Relaxed structures: In2PAs

In In2PAs, a fraction x of the In atoms was replaced by Al. Every composition used one cell of 8 atoms with 4 of these sites, and the atoms and the lattice relaxed.

AlIn3P2As2 (Fmm2), relaxed in PBE (VASP):
{"group": "Fmm2", "cell": {"a": 8.401, "b": 8.431, "c": 11.893}, "sites": [["Al", "4a", 0, 0, 0.881], ["As", "8c", 0, 0.2354, 0.7557], ["In", "4a", 0, 0, 0.3773], ["In", "8b", 0.25, 0.25, 0.1205], ["P", "8d", 0.237, 0, 0.9946]]}

AlInPAs (I212121), relaxed in PBE (VASP):
{"group": "I2_12_12_1", "cell": {"a": 5.837, "b": 5.842, "c": 11.632}, "sites": [["Al", "4c", 0, 0.25, 0.6191], ["As", "4a", 0.2207, 0, 0.75], ["In", "4c", 0, 0.25, 0.1222], ["P", "4b", 0.25, 0.4737, 0.5]]}

Al3InP2As2 (Fmm2), relaxed in PBE (VASP):
{"group": "Fmm2", "cell": {"a": 8.083, "b": 8.108, "c": 11.432}, "sites": [["Al", "4a", 0, 0, 0.6191], ["Al", "8b", 0.25, 0.25, 0.3794], ["As", "8d", 0.2353, 0, 0.7557], ["In", "4a", 0, 0, 0.1219], ["P", "8c", 0, 0.2369, 0.4944]]}
